Crystal record: PdSnSb2 (R3m)

PdSnSb2 was built from NiSnSb2 (R3m; itself made from AlSb by substitution) by replacing Ni by Pd.

The geometry is from PBEsol (VASP, 450 eV cutoff) under symmetry constraints. Values from the machine-learned potential PET-OMat-S follow a separate relaxation.

Computing times, on virtual CPUs of a shared server
Method | k-points | One run
PBEsol (VASP) | 10×10×10 | 1.8 min on 1 CPU
r2SCAN (VASP) | 10×10×10 | 7.5 min on 2 CPUs
PET-OMat-S | n/a | under 1 s on 1 CPU
One run is the wall time to compute the 4-atom cell from scratch, at fixed geometry with those k-points, plus any analysis of its bands, orbitals and charges, which differs between methods.

The density of states is a broadened average over interpolated bands, and can be 20% or more from the value at the Fermi level itself. The Fermi velocity is from interpolated bands, which at times puts it 10 to 20% too low.

The crystal is trigonal (R3m). Its primitive cell in POSCAR format:
PdSnSb2
1.0
2.1216 3.6747 0
-2.1216 3.6747 0
0 -2.4498 7.6828
Pd Sn Sb
1 1 2
Direct
0.9997 0.9997 0.999
0.5068 0.5068 0.5203
0.6308 0.6308 0.8924
0.1128 0.1128 0.3383

Property | PBEsol | PET-OMat-S
Formation energy (eV/atom) | −0.013 | −0.062
Volume per atom (Å³) | 29.95 | 31.51
Bulk modulus (GPa) | n/a | 50
Density of states at E_F (states/eV per atom) | 0.42 | n/a
Mean Fermi velocity (10⁵ m/s) | 7.0 | n/a

It has no band gap in PBEsol, and the states at the Fermi level are mainly Pd d and Sb p.

At 0 K, PET-OMat-S finds no imaginary vibration in a supercell of 16 atoms.